Relaxed structures: KRuO3

Superlattices of KRuO3 and KFeO3 were built with (111) interfaces. Each has n planes of Ru and then n of Fe, and n was varied. Indices refer to the conventional cell of the ordered crystal (Pm-3m). Each stands free: its atoms and lattice relaxed, so the two kinds of layer share one in-plane lattice. The two pure crystals are given unstrained, in the same structure.

K2FeRuO6 (Fm-3m), 1 + 1 superlattice, spin-polarized, relaxed in PBEsol (VASP) (doubtful):
{"group": "Fm-3m", "cell": {"a": 7.664}, "sites": [["Fe", "4a", 0, 0, 0], ["K", "8c", 0.25, 0.25, 0.25], ["O", "24e", 0, 0, 0.2518], ["Ru", "4b", 0, 0, 0.5]]}

K2FeRuO6 (R-3m), 2 + 2 superlattice, spin-polarized, relaxed in PBEsol (VASP):
{"group": "R-3m", "cell": {"a": 5.416, "c": 26.724}, "sites": [["Fe", "6c", 0, 0, 0.1293], ["K", "3a", 0, 0, 0], ["K", "3b", 0, 0, 0.5], ["K", "6c", 0, 0, 0.2491], ["O", "9d", 0, 0.5, 0.5], ["O", "9e", 0, 0.5, 0], ["O", "18h", 0.0029, 0.5015, 0.2515], ["Ru", "6c", 0, 0, 0.3769]]}

KFeO3 (Pm-3m), spin-polarized, relaxed in PBEsol (VASP):
{"group": "Pm-3m", "cell": {"a": 3.777}, "sites": [["Fe", "1b", 0.5, 0.5, 0.5], ["K", "1a", 0, 0, 0], ["O", "3c", 0, 0.5, 0.5]]}
